Relaxed structures: K2NaZnF6

In K2NaZnF6, every K atom was replaced by Rb or Cs. Each began in the structure of K2NaZnF6, and the atoms and the lattice relaxed within its symmetry.

K2NaZnF6 (I4/m), relaxed in MS0 (VASP):
{"group": "I4/m", "cell": {"a": 5.861, "c": 8.299}, "sites": [["F", "4e", 0, 0, 0.2655], ["F", "8h", 0.225, 0.7561, 0.5], ["K", "4d", 0, 0.5, 0.25], ["Na", "2a", 0, 0, 0], ["Zn", "2b", 0, 0, 0.5]]}

K2NaZnF6 (I4/m), relaxed in HSE06 (our DFT code):
{"group": "I4/m", "cell": {"a": 5.836, "c": 8.561}, "sites": [["F", "4e", 0, 0, 0.261], ["F", "8h", 0.2032, 0.7459, 0.5], ["K", "4d", 0, 0.5, 0.25], ["Na", "2a", 0, 0, 0], ["Zn", "2b", 0, 0, 0.5]]}

K2NaZnF6 (I4/m), relaxed in WC (SIESTA):
{"group": "I4/m", "cell": {"a": 5.88, "c": 8.389}, "sites": [["F", "4e", 0, 0, 0.2662], ["F", "8h", 0.2043, 0.7374, 0.5], ["K", "4d", 0, 0.5, 0.25], ["Na", "2a", 0, 0, 0], ["Zn", "2b", 0, 0, 0.5]]}

Rb2NaZnF6 (Fm-3m), relaxed in PBEsol (our DFT code):
{"group": "Fm-3m", "cell": {"a": 8.433}, "sites": [["F", "24e", 0, 0, 0.2687], ["Na", "4a", 0, 0, 0], ["Rb", "8c", 0.25, 0.25, 0.25], ["Zn", "4b", 0, 0, 0.5]]}

Rb2NaZnF6 (Fm-3m), relaxed in MS0 (VASP):
{"group": "Fm-3m", "cell": {"a": 8.46}, "sites": [["F", "24e", 0, 0, 0.2681], ["Na", "4a", 0, 0, 0], ["Rb", "8c", 0.25, 0.25, 0.25], ["Zn", "4b", 0, 0, 0.5]]}

Rb2NaZnF6 (started in Fm-3m), relaxed in WC (SIESTA):
{"group": "I4/mmm", "cell": {"a": 5.988, "c": 8.471}, "sites": [["F", "4e", 0, 0, 0.2676], ["F", "8h", 0.2324, 0.2324, 0.5], ["Na", "2a", 0, 0, 0], ["Rb", "4d", 0, 0.5, 0.25], ["Zn", "2b", 0, 0, 0.5]]}

Cs2NaZnF6 (Fm-3m), relaxed in PBEsol (our DFT code):
{"group": "Fm-3m", "cell": {"a": 8.681}, "sites": [["Cs", "8c", 0.25, 0.25, 0.25], ["F", "24e", 0, 0, 0.2732], ["Na", "4a", 0, 0, 0], ["Zn", "4b", 0, 0, 0.5]]}

Cs2NaZnF6 (started in Fm-3m), relaxed in WC (SIESTA):
{"group": "I4/mmm", "cell": {"a": 6.147, "c": 8.693}, "sites": [["Cs", "4d", 0, 0.5, 0.25], ["F", "4e", 0, 0, 0.2711], ["F", "8h", 0.2286, 0.2286, 0.5], ["Na", "2a", 0, 0, 0], ["Zn", "2b", 0, 0, 0.5]]}

Rb2NaZnF6 (I4/mmm), held on the lattice of K2NaZnF6, relaxed in PBEsol (our DFT code):
{"group": "I4/mmm", "cell": {"a": 5.848, "c": 8.332}, "sites": [["F", "4e", 0, 0, 0.2667], ["F", "8h", 0.2335, 0.2335, 0.5], ["Na", "2a", 0, 0, 0], ["Rb", "4d", 0, 0.5, 0.25], ["Zn", "2b", 0, 0, 0.5]]}

Rb2NaZnF6 (I4/mmm), held on the lattice of K2NaZnF6, relaxed in r2SCAN (our DFT code):
{"group": "I4/mmm", "cell": {"a": 5.836, "c": 8.253}, "sites": [["F", "4e", 0, 0, 0.2663], ["F", "8h", 0.2337, 0.2337, 0.5], ["Na", "2a", 0, 0, 0], ["Rb", "4d", 0, 0.5, 0.25], ["Zn", "2b", 0, 0, 0.5]]}

Rb2NaZnF6 (I4/mmm), held on the lattice of K2NaZnF6, relaxed in HSE06 (our DFT code):
{"group": "I4/mmm", "cell": {"a": 5.84, "c": 8.56}, "sites": [["F", "4e", 0, 0, 0.2613], ["F", "8h", 0.2294, 0.2294, 0.5], ["Na", "2a", 0, 0, 0], ["Rb", "4d", 0, 0.5, 0.25], ["Zn", "2b", 0, 0, 0.5]]}

Rb2NaZnF6 (I4/mmm), held on the lattice of K2NaZnF6, relaxed in WC (SIESTA):
{"group": "I4/mmm", "cell": {"a": 5.881, "c": 8.387}, "sites": [["F", "4e", 0, 0, 0.2659], ["F", "8h", 0.2343, 0.2343, 0.5], ["Na", "2a", 0, 0, 0], ["Rb", "4d", 0, 0.5, 0.25], ["Zn", "2b", 0, 0, 0.5]]}
